Mo2SnSe6 (Cm)

The starting structure is that of MoSe2 (R3m), with 1/3 of the Mo replaced by Sn in one ordered arrangement.

How was it computed?
r2SCAN+D3(BJ): meta-GGA DFT (VASP), gave the structure
rev-vdW-DF2: plane-wave DFT (VASP), relaxed for itself

Computing times, on virtual CPUs of a shared Intel Xeon server
Method | k-points | One run
r2SCAN+D3(BJ) (VASP) | 9×9×9 | not given
r2SCAN+D3(BJ) (GPAW) | 9×9×9 | 53 min on 8 CPUs
rev-vdW-DF2 (VASP) | 9×9×9 | not given
TM (VASP) | 9×9×9 | not given
One run is the wall time to compute the 9-atom cell from scratch, at fixed geometry with those k-points, plus any analysis of its bands, orbitals and charges, which differs between methods.

The density of states is a broadened average over interpolated bands, and can be 20% or more from the value at the Fermi level itself.

What does the calculation predict?
Property | Method and value
Formation energy (eV/atom) | r2SCAN+D3(BJ) gives −0.445, rev-vdW-DF2 gives −0.395
Volume per atom (Å³) | r2SCAN+D3(BJ) gives 22.38, rev-vdW-DF2 gives 22.46
Density of states at E_F (states/eV per atom) | r2SCAN+D3(BJ) gives 0.27, rev-vdW-DF2 gives 0.33

It has no band gap in r2SCAN+D3(BJ), and the states at the Fermi level are mainly Mo d and Se p.

Where are the atoms?
data_Mo2SnSe6
_symmetry_space_group_name_H-M 'Cm'
_symmetry_Int_Tables_number 8
_cell_length_a 12.95
_cell_length_b 3.422
_cell_length_c 10.327
_cell_angle_alpha 90
_cell_angle_beta 118.29
_cell_angle_gamma 90
loop_
_atom_site_label
_atom_site_fract_x
_atom_site_fract_y
_atom_site_fract_z
Se1 0.4391 0 0.142
Se2 0.6735 0 0.0832
Se3 0.0921 0 0.4484
Se4 0.3215 0 0.3871
Se5 0.7901 0 0.8308
Se6 0.013 0 0.7688
Mo1 0.1 0 0.2024
Mo2 0.4588 0 0.913
Sn1 0.7771 0 0.558